Computed properties of VW2TiSi8 (P4/mmm)

This crystal was derived from VW2MoSi8 (P4/mmm; itself made from WMoSi4 by substitution) by replacing Mo by Ti.

Method
Structure relaxed by r2SCAN in a DFT program. Relaxed separately: PBEsol and the machine-learned potential PET-OMat-S.

Computing times, on virtual CPUs of a shared AMD EPYC server
Method | k-points | One run
r2SCAN | 9×9×2 | 34 s on 1 CPU
PBEsol | 9×9×2 | 23 s on 1 CPU
PET-OMat-S | n/a | under 1 s on 1 CPU
PBEsol+DMFT (w2dynamics) | 12×12×2 | not given
One run is the wall time to compute the 12-atom cell from scratch, at fixed geometry with those k-points, plus any analysis of its bands, orbitals and charges, which differs between methods. DMFT's k-points and times are for primitive cells, which can have fewer atoms, and one run covers its bands and all the iterations of its loop.

The resistivity is only the part that phonons cause in a perfect, ordered crystal, by the Boltzmann equation with harmonic phonons and no thermal expansion. In tests, half of 74 compounds measured 1.1 to 2 times r2SCAN's value, or 1.2 to 2.1 times PBEsol's, in part from their defects. A quarter measured more, carbides often several times as much, and a few about a third less than was computed. Spin-orbit coupling is left out, and can matter with W: in tests with Ta, W, Re, Ir and Pt, leaving it out put the resistivity 4 to 36% low. The mean over directions is the inverse of the mean conductivity, and is near a polycrystal's value.

Structure
data_VW2TiSi8
_symmetry_space_group_name_H-M 'P4/mmm'
_symmetry_Int_Tables_number 123
_cell_length_a 3.179
_cell_length_b 3.179
_cell_length_c 15.824
_cell_angle_alpha 90
_cell_angle_beta 90
_cell_angle_gamma 90
loop_
_atom_site_label
_atom_site_fract_x
_atom_site_fract_y
_atom_site_fract_z
Si1 0.5 0.5 0.0885
Si2 0 0 0.3385
Si3 0 0 0.1703
Si4 0.5 0.5 0.4217
V1 0 0 0.5
Ti1 0 0 0
W1 0.5 0.5 0.2543

Properties
Property | r2SCAN | PBEsol | PET-OMat-S
Formation energy (eV/atom) | −0.352 | −0.495 | −0.372
Volume per atom (Å³) | 13.33 | 13.25 | 13.60
Resistivity from phonons at 300 K (mean over directions), in μΩ cm | 20.0 | 18.7 | n/a
Bulk modulus (GPa) | n/a | 197 | 178

It has no band gap in r2SCAN. Dynamical mean-field theory (PBEsol+DMFT in w2dynamics; U = 3.7 eV and J = 0.57 eV on Ti d; U = 4.9 eV and J = 0.64 eV on V d) describes the paramagnet at 600 K. Such results depend on U and J. The paramagnet is a Fermi liquid. It has a mass enhancement of 1.1 and no large unscreened d moment.

Stability
At 0 K, r2SCAN finds no imaginary vibration in a supercell of 384 atoms.